Crystal record: LiPd2Sn2 (P4/nmm)

LiPd2Sn2 was modelled from EuPd2Sn2 (P4/nmm) by replacing Eu by Li.

Method
VASP relaxed the cell in PBEsol, with PBE PAW potentials (Li_sv, Pd, Sn_d), a 520 eV cutoff, Gaussian smearing of 0.1 eV. A copy was also relaxed with the machine-learned potential SevenNet-0.

Computing times, on virtual CPUs of a shared server
Method | k-points | One run
PBEsol (VASP) | 7×7×3 | 47 s on 6 CPUs
r2SCAN (VASP) | 7×7×3 | 3.9 min on 2 CPUs
SevenNet-0 | n/a | under 1 s on 1 CPU
One run is the wall time to compute the 10-atom cell from scratch, at fixed geometry with those k-points, plus any analysis of its bands, orbitals and charges, which differs between methods.

A machine-learned potential finds that this structure, once disturbed, distorts and gains at least 152 meV per atom. The density of states is a broadened average over interpolated bands, and can be 20% or more from the value at the Fermi level itself. In a related crystal, the density of states at E_F still moved on a denser k-mesh.

Properties
Formation energy (eV/atom): PBEsol gives −0.383, SevenNet-0 gives −0.406
Volume per atom (Å³): PBEsol gives 21.08, SevenNet-0 gives 22.02
Density of states at E_F (states/eV per atom): PBEsol gives 0.39

It has no band gap in PBEsol, and the states at the Fermi level are mainly Pd d and Sn p.

Stability
At 0 K, SevenNet-0 finds it unstable, with imaginary vibration at the zone centre (down to 49i cm⁻¹).

Structure
The crystal is tetragonal (P4/nmm). Its primitive cell in JSON:
{"lattice_angstrom": [[0.0, 0.0, 4.3148], [-4.3148, 0.0, 0.0], [0.0, -11.321, 0.0]], "species": ["Pd", "Pd", "Pd", "Pd", "Sn", "Sn", "Sn", "Sn", "Li", "Li"], "fractional": [[0.0, 0.5, 0.6403], [0.5, 0.0, 0.3597], [0.0, 0.0, 0.0], [0.5, 0.5, 0.0], [0.0, 0.0, 0.5], [0.5, 0.5, 0.5], [0.0, 0.5, 0.8663], [0.5, 0.0, 0.1337], [0.0, 0.5, 0.2263], [0.5, 0.0, 0.7737]]}